Relaxed structures: KCl

The amount of O in KCl was varied, by putting it in place of one Cl atom in cells of 32, 16 and 8 atoms. In each cell the atoms and the lattice relaxed.

O substituting for Cl in KCl (Fm-3m), 6.25% O, spin-polarized, relaxed in r2SCAN (VASP):
{"group": "Im-3m", "cell": {"a": 12.502}, "sites": [["Cl", "6b", 0, 0, 0.5], ["Cl", "24h", 0, 0.2487, 0.2487], ["K", "8c", 0.25, 0.25, 0.25], ["K", "12d", 0, 0.25, 0.5], ["K", "12e", 0, 0, 0.2378], ["O", "2a", 0, 0, 0]]}

O substituting for Cl in KCl (Fm-3m), 6.25% O, spin-polarized, relaxed in PBEsol (GPAW):
{"group": "Im-3m", "cell": {"a": 12.406}, "sites": [["Cl", "6b", 0, 0, 0.5], ["Cl", "24h", 0, 0.2486, 0.2486], ["K", "8c", 0.25, 0.25, 0.25], ["K", "12d", 0, 0.25, 0.5], ["K", "12e", 0, 0, 0.2377], ["O", "2a", 0, 0, 0]]}

O substituting for Cl in KCl (Fm-3m), 12.5% O, spin-polarized, relaxed in r2SCAN (VASP):
{"group": "Fm-3m", "cell": {"a": 12.422}, "sites": [["Cl", "4a", 0, 0, 0], ["Cl", "24d", 0, 0.25, 0.25], ["K", "8c", 0.25, 0.25, 0.25], ["K", "24e", 0, 0, 0.2593], ["O", "4b", 0, 0, 0.5]]}

O substituting for Cl in KCl (Fm-3m), 12.5% O, spin-polarized, relaxed in PBEsol (GPAW):
{"group": "Fm-3m", "cell": {"a": 12.326}, "sites": [["Cl", "4a", 0, 0, 0], ["Cl", "24d", 0, 0.25, 0.25], ["K", "8c", 0.25, 0.25, 0.25], ["K", "24e", 0, 0, 0.2591], ["O", "4b", 0, 0, 0.5]]}

O substituting for Cl in KCl (Fm-3m), 25% O, spin-polarized, relaxed in r2SCAN (VASP):
{"group": "Pm-3m", "cell": {"a": 6.15}, "sites": [["Cl", "3d", 0, 0, 0.5], ["K", "1a", 0, 0, 0], ["K", "3c", 0, 0.5, 0.5], ["O", "1b", 0.5, 0.5, 0.5]]}

O substituting for Cl in KCl (Fm-3m), 25% O, spin-polarized, relaxed in PBEsol (GPAW):
{"group": "Pm-3m", "cell": {"a": 6.102}, "sites": [["Cl", "3d", 0, 0, 0.5], ["K", "1a", 0, 0, 0], ["K", "3c", 0, 0.5, 0.5], ["O", "1b", 0.5, 0.5, 0.5]]}

O substituting for Cl in KCl (Fm-3m), 25% O, spin-polarized, relaxed in WC (ABINIT):
{"group": "Pm-3m", "cell": {"a": 6.141}, "sites": [["Cl", "3d", 0, 0, 0.5], ["K", "1a", 0, 0, 0], ["K", "3c", 0, 0.5, 0.5], ["O", "1b", 0.5, 0.5, 0.5]]}
